Relaxed structures: CaPbHf2O6

Hydrostatic pressure was applied to CaPbHf2O6. The atoms and the lattice relaxed at each pressure.

CaPbHf2O6 (Amm2), unstable to distortion according to a learned potential, relaxed in r2SCAN (VASP):
{"group": "Amm2", "cell": {"a": 4.094, "b": 8.072, "c": 8.186}, "sites": [["Ca", "2a", 0, 0, 0.9639], ["Hf", "4e", 0.5, 0.2478, 0.2521], ["O", "2b", 0.5, 0, 0.3202], ["O", "2b", 0.5, 0, 0.728], ["O", "4d", 0, 0.2468, 0.2817], ["O", "4e", 0.5, 0.1919, 0.0135], ["Pb", "2a", 0, 0, 0.4852]]}

CaPbHf2O6 (Amm2), at 2.5 GPa, relaxed in r2SCAN (VASP):
{"group": "Amm2", "cell": {"a": 4.086, "b": 8.027, "c": 8.103}, "sites": [["Ca", "2a", 0, 0, 0.9685], ["Hf", "4e", 0.5, 0.2477, 0.2531], ["O", "2b", 0.5, 0, 0.3216], ["O", "2b", 0.5, 0, 0.7217], ["O", "4d", 0, 0.2481, 0.2796], ["O", "4e", 0.5, 0.1886, 0.0123], ["Pb", "2a", 0, 0, 0.4902]]}

CaPbHf2O6 (Amm2), at 2.5 GPa, relaxed in PBEsol (VASP):
{"group": "Amm2", "cell": {"a": 4.078, "b": 7.999, "c": 8.053}, "sites": [["Ca", "2a", 0, 0, 0.9672], ["Hf", "4e", 0.5, 0.2471, 0.2534], ["O", "2b", 0.5, 0, 0.3234], ["O", "2b", 0.5, 0, 0.7163], ["O", "4d", 0, 0.2476, 0.7798], ["O", "4e", 0.5, 0.1854, 0.0116], ["Pb", "2a", 0, 0, 0.4953]]}

CaPbHf2O6 (Amm2), at 5 GPa, relaxed in r2SCAN (VASP):
{"group": "Amm2", "cell": {"a": 4.08, "b": 7.984, "c": 8.031}, "sites": [["Ca", "2a", 0, 0, 0.9729], ["Hf", "4e", 0.5, 0.2476, 0.254], ["O", "2b", 0.5, 0, 0.3226], ["O", "2b", 0.5, 0, 0.7161], ["O", "4d", 0, 0.25, 0.7771], ["O", "4e", 0.5, 0.1858, 0.0114], ["Pb", "2a", 0, 0, 0.4953]]}

CaPbHf2O6 (Amm2), at 5 GPa, relaxed in PBEsol (VASP):
{"group": "Amm2", "cell": {"a": 4.071, "b": 7.954, "c": 7.984}, "sites": [["Ca", "2a", 0, 0, 0.9716], ["Hf", "4e", 0.5, 0.247, 0.2544], ["O", "2b", 0.5, 0, 0.3242], ["O", "2b", 0.5, 0, 0.7107], ["O", "4d", 0, 0.2445, 0.7769], ["O", "4e", 0.5, 0.1826, 0.0109], ["Pb", "2a", 0, 0, 0.5012]]}

CaPbHf2O6 (Amm2), at 10 GPa, relaxed in r2SCAN (VASP):
{"group": "Amm2", "cell": {"a": 4.067, "b": 7.905, "c": 7.914}, "sites": [["Ca", "2a", 0, 0, 0.9815], ["Hf", "4e", 0.5, 0.2475, 0.2559], ["O", "2b", 0.5, 0, 0.3234], ["O", "2b", 0.5, 0, 0.7068], ["O", "4d", 0, 0.2449, 0.7713], ["O", "4e", 0.5, 0.1814, 0.0103], ["Pb", "2a", 0, 0, 0.5052]]}

CaPbHf2O6 (Amm2), at 10 GPa, relaxed in PBEsol (VASP):
{"group": "Amm2", "cell": {"a": 4.056, "b": 7.877, "c": 7.876}, "sites": [["Ca", "2a", 0, 0, 0.9787], ["Hf", "4e", 0.5, 0.247, 0.256], ["O", "2b", 0.5, 0, 0.3249], ["O", "2b", 0.5, 0, 0.7033], ["O", "4d", 0, 0.2393, 0.7716], ["O", "4e", 0.5, 0.1787, 0.0101], ["Pb", "2a", 0, 0, 0.5096]]}
